Relaxed structures: PtPdSi2

The amount of Ga in PtPdSi2 was varied, by putting it in place of one Si atom (site 2 of 4) in cells of 32 and 16 atoms. In each cell the atoms and the lattice relaxed.

Ga substituting for Si (site 2 of 4) in PtPdSi2 (Cc), 6.25% Ga, relaxed in PBE (VASP):
32
Lattice="-0.0093 7.1056 0.002 -5.6238 -3.552 -6.093 -5.6326 -3.5487 6.0993" pbc="T T T"
Si -4.629 3.559 -4.991
Si -6.624 -1.806 -4.076
Si -6.648 1.812 -4.094
Pt -5.658 0.053 -2.745
Pd -5.648 3.512 -2.657
Ga -3.826 -1.751 -2.053
Si -3.827 1.732 -1.986
Si -7.449 0.017 -1.078
Si -1.816 -0.001 -1.084
Si -7.43 -3.547 -1.006
Si -1.817 3.567 -1.022
Pt -5.661 -1.755 -0.309
Pd -5.645 1.771 -0.327
Pt -8.458 -1.759 0.324
Pd -2.823 1.767 0.349
Pd -8.463 1.77 0.358
Pt -2.802 5.336 0.397
Si -10.249 -3.542 1.033
Si -4.614 3.573 1.008
Si -4.618 0.002 1.08
Si -6.624 -1.75 1.997
Si -6.66 1.744 2.019
Pd -8.404 -3.483 2.623
Pt -8.408 -0.082 2.706
Pd -2.83 3.527 2.671
Pt -2.825 0.02 2.75
Pt -5.622 -3.54 3.365
Pd -5.621 -0.01 3.448
Si -3.825 -1.81 4.105
Si -3.841 1.802 4.097
Pt -5.633 1.793 5.747
Pd -5.648 -1.782 5.768

Ga substituting for Si (site 2 of 4) in PtPdSi2 (Cc), 12.5% Ga, relaxed in PBE (VASP):
16
Lattice="5.6689 -0.006 -0.0076 0.0012 3.516 -6.1372 -0.0151 3.5226 6.1411" pbc="T T T"
Si 1.033 3.515 -5.031
Pt 2.867 3.438 -3.413
Pd 5.66 3.461 -2.689
Ga 1.788 5.296 -2.056
Si 1.814 1.71 -1.988
Si 3.842 3.524 -1.049
Pd 5.661 1.749 -0.324
Pt 5.63 5.291 -0.309
Pd 2.832 1.751 0.351
Pt 2.83 5.28 0.353
Si 1.026 3.537 1.041
Si 4.638 1.724 2.032
Si 4.638 5.304 1.983
Pd 2.854 3.572 2.65
Pt 5.636 3.571 3.369
Si 3.829 3.525 5.036
